Relaxed structures: VMo4Si10

The amount of Sb in VMo4Si10 was varied, by putting it in place of one Si atom (site 5 of 5) in cells of 30 and 15 atoms. In each cell the atoms and the lattice relaxed.

VMo4Si10 (I4/mmm), relaxed in r2SCAN:
{"group": "I4/mmm", "cell": {"a": 3.185, "c": 39.06}, "sites": [["Mo", "4e", 0, 0, 0.1999], ["Mo", "4e", 0, 0, 0.4004], ["Si", "4e", 0, 0, 0.0654], ["Si", "4e", 0, 0, 0.1323], ["Si", "4e", 0, 0, 0.2671], ["Si", "4e", 0, 0, 0.3334], ["Si", "4e", 0, 0, 0.4682], ["V", "2a", 0, 0, 0]]}

VMo4Si10 (I4/mmm), relaxed in HSE06:
{"group": "I4/mmm", "cell": {"a": 3.173, "c": 38.978}, "sites": [["Mo", "4e", 0, 0, 0.1999], ["Mo", "4e", 0, 0, 0.4004], ["Si", "4e", 0, 0, 0.0657], ["Si", "4e", 0, 0, 0.1322], ["Si", "4e", 0, 0, 0.2672], ["Si", "4e", 0, 0, 0.3333], ["Si", "4e", 0, 0, 0.4683], ["V", "2a", 0, 0, 0]]}

VMo4Si10 (I4/mmm), relaxed in HSE12s:
{"group": "I4/mmm", "cell": {"a": 3.166, "c": 38.88}, "sites": [["Mo", "4e", 0, 0, 0.1999], ["Mo", "4e", 0, 0, 0.4004], ["Si", "4e", 0, 0, 0.0656], ["Si", "4e", 0, 0, 0.1321], ["Si", "4e", 0, 0, 0.2673], ["Si", "4e", 0, 0, 0.3333], ["Si", "4e", 0, 0, 0.4684], ["V", "2a", 0, 0, 0]]}

Sb substituting for Si (site 5 of 5) in VMo4Si10 (I4/mmm), 5% Sb, relaxed in r2SCAN:
30
Lattice="-3.2095 3.2095 0 -3.2095 -3.2095 0 1.6047 1.6047 19.7074" pbc="T T T"
V 0 0 0.043
V -3.209 0 0.098
Si -1.605 -1.605 1.35
Si -1.605 1.605 1.35
Si -3.209 0 2.642
Si 0 0 2.634
Mo -1.605 -1.605 3.959
Mo -1.605 1.605 3.959
Si -3.209 0 5.236
Si 0 0 5.235
Si -1.605 -1.605 6.575
Si -1.605 1.605 6.575
Mo -3.209 0 7.865
Mo 0 0 7.865
Si -1.605 -1.605 9.148
Si -1.605 1.605 9.145
Si -3.209 0 10.484
Si 0 0 10.484
Mo -1.605 -1.605 11.773
Mo -1.605 1.605 11.768
Si -3.209 0 13.058
Si 0 0 13.058
Si -1.605 1.605 14.349
Si -1.605 -1.605 14.415
Mo -3.209 0 15.668
Mo 0 0 15.668
Si -1.605 -1.605 17.091
Sb -1.605 1.605 17.134
Si -3.209 0 18.637
Si 0 0 18.637

Sb substituting for Si (site 5 of 5) in VMo4Si10 (I4/mmm), 5% Sb, relaxed in PBEsol:
30
Lattice="-3.1976 3.1976 0 -3.1975 -3.1975 0 1.5988 1.5988 19.7081" pbc="T T T"
V 0 0 0.041
V -3.198 0 0.097
Si -1.599 -1.599 1.35
Si -1.599 1.599 1.35
Si -3.198 0 2.639
Si 0 0 2.632
Mo -1.599 -1.599 3.959
Mo -1.599 1.599 3.959
Si -3.198 0 5.238
Si 0 0 5.236
Si -1.599 -1.599 6.574
Si -1.599 1.599 6.573
Mo -3.198 0 7.865
Mo 0 0 7.865
Si -1.599 1.599 9.147
Si -1.599 -1.599 9.151
Si -3.198 0 10.483
Si 0 0 10.483
Mo -1.599 -1.599 11.774
Mo -1.599 1.599 11.769
Si -3.198 0 13.061
Si 0 0 13.061
Si -1.599 -1.599 14.414
Si -1.599 1.599 14.351
Mo -3.198 0 15.669
Mo 0 0 15.669
Si -1.599 -1.599 17.099
Sb -1.599 1.599 17.135
Si -3.198 0 18.634
Si 0 0 18.634

Sb substituting for Si (site 5 of 5) in VMo4Si10 (I4/mmm), 5% Sb, relaxed in HSE06:
30
Lattice="-3.1965 3.1965 0 -3.1964 -3.1964 0 1.5982 1.5982 19.661" pbc="T T T"
V 0 0 0.04
V -3.196 0 0.094
Si -1.598 -1.598 1.34
Si -1.598 1.598 1.34
Si -3.196 0 2.639
Si 0 0 2.632
Mo -1.598 -1.598 3.95
Mo -1.598 1.598 3.95
Si -3.196 0 5.218
Si 0 0 5.217
Si -1.598 -1.598 6.564
Si -1.598 1.598 6.564
Mo -3.196 0 7.846
Mo 0 0 7.847
Si -1.598 -1.598 9.122
Si -1.598 1.598 9.119
Si -3.196 0 10.465
Si 0 0 10.465
Mo -1.598 -1.598 11.747
Mo -1.598 1.598 11.742
Si -3.196 0 13.025
Si 0 0 13.025
Si -1.598 1.598 14.324
Si -1.598 -1.598 14.388
Mo -3.196 0 15.633
Mo 0 0 15.633
Si -1.598 -1.598 17.047
Sb -1.598 1.598 17.089
Si -3.196 0 18.595
Si 0 0 18.595

Sb substituting for Si (site 5 of 5) in VMo4Si10 (I4/mmm), 5% Sb, relaxed in HSE12s:
30
Lattice="-3.1893 3.1893 0 -3.1892 -3.1892 0 1.5946 1.5946 19.6157" pbc="T T T"
V 0 0 0.04
V -3.189 0 0.093
Si -1.595 -1.595 1.335
Si -1.595 1.595 1.335
Si -3.189 0 2.633
Si 0 0 2.625
Mo -1.595 -1.595 3.94
Mo -1.595 1.595 3.94
Si -3.189 0 5.205
Si 0 0 5.203
Si -1.595 -1.595 6.549
Si -1.595 1.595 6.549
Mo -3.189 0 7.828
Mo 0 0 7.828
Si -1.595 -1.595 9.1
Si -1.595 1.595 9.097
Si -3.189 0 10.441
Si 0 0 10.441
Mo -1.595 -1.595 11.72
Mo -1.595 1.595 11.715
Si -3.189 0 12.994
Si 0 0 12.994
Si -1.595 1.595 14.292
Si -1.595 -1.595 14.357
Mo -3.189 0 15.598
Mo 0 0 15.598
Si -1.595 -1.595 17.009
Sb -1.595 1.595 17.051
Si -3.189 0 18.555
Si 0 0 18.555

Sb substituting for Si (site 5 of 5) in VMo4Si10 (I4/mmm), 10% Sb, relaxed in r2SCAN:
15
Lattice="0 -3.2291 0 -3.2291 0 0 1.6146 -1.6146 -19.9524" pbc="T T T"
V -1.615 -1.615 -19.801
Si 0 -3.229 -18.47
Si -1.615 -1.615 -17.215
Mo 0 -3.229 -15.901
Si -1.615 -1.615 -14.629
Si 0 -3.229 -13.291
Mo -1.615 -1.615 -12.006
Si 0 -3.229 -10.729
Si -1.615 -1.615 -9.395
Mo 0 -3.229 -8.107
Si -1.615 -1.615 -6.826
Si 0 -3.229 -5.511
Mo -1.615 -1.615 -4.233
Sb 0 -3.229 -2.638
Si -1.615 -1.615 -0.867

Sb substituting for Si (site 5 of 5) in VMo4Si10 (I4/mmm), 10% Sb, relaxed in PBEsol:
15
Lattice="0 -3.2158 0 -3.2158 0 0 1.6079 -1.6079 -19.946" pbc="T T T"
V -1.608 -1.608 -19.798
Si 0 -3.216 -18.468
Si -1.608 -1.608 -17.213
Mo 0 -3.216 -15.899
Si -1.608 -1.608 -14.622
Si 0 -3.216 -13.288
Mo -1.608 -1.608 -12.002
Si 0 -3.216 -10.722
Si -1.608 -1.608 -9.391
Mo 0 -3.216 -8.102
Si -1.608 -1.608 -6.819
Si 0 -3.216 -5.505
Mo -1.608 -1.608 -4.226
Sb 0 -3.216 -2.634
Si -1.608 -1.608 -0.881

Sb substituting for Si (site 5 of 5) in VMo4Si10 (I4/mmm), 10% Sb, relaxed in HSE06:
15
Lattice="0 -3.2151 0 -3.2151 0 0 1.6076 -1.6076 -19.8879" pbc="T T T"
V -1.608 -1.608 -19.746
Si 0 -3.215 -18.422
Si -1.608 -1.608 -17.162
Mo 0 -3.215 -15.852
Si -1.608 -1.608 -14.59
Si 0 -3.215 -13.246
Mo -1.608 -1.608 -11.966
Si 0 -3.215 -10.697
Si -1.608 -1.608 -9.358
Mo 0 -3.215 -8.075
Si -1.608 -1.608 -6.802
Si 0 -3.215 -5.48
Mo -1.608 -1.608 -4.21
Sb 0 -3.215 -2.627
Si -1.608 -1.608 -0.868

Sb substituting for Si (site 5 of 5) in VMo4Si10 (I4/mmm), 10% Sb, relaxed in HSE12s:
15
Lattice="0 -3.2083 0 -3.2083 0 0 1.6042 -1.6042 -19.8418" pbc="T T T"
V -1.604 -1.604 -19.701
Si 0 -3.208 -18.381
Si -1.604 -1.604 -17.122
Mo 0 -3.208 -15.815
Si -1.604 -1.604 -14.558
Si 0 -3.208 -13.215
Mo -1.604 -1.604 -11.937
Si 0 -3.208 -10.674
Si -1.604 -1.604 -9.335
Mo 0 -3.208 -8.056
Si -1.604 -1.604 -6.787
Si 0 -3.208 -5.466
Mo -1.604 -1.604 -4.201
Sb 0 -3.208 -2.621
Si -1.604 -1.604 -0.864
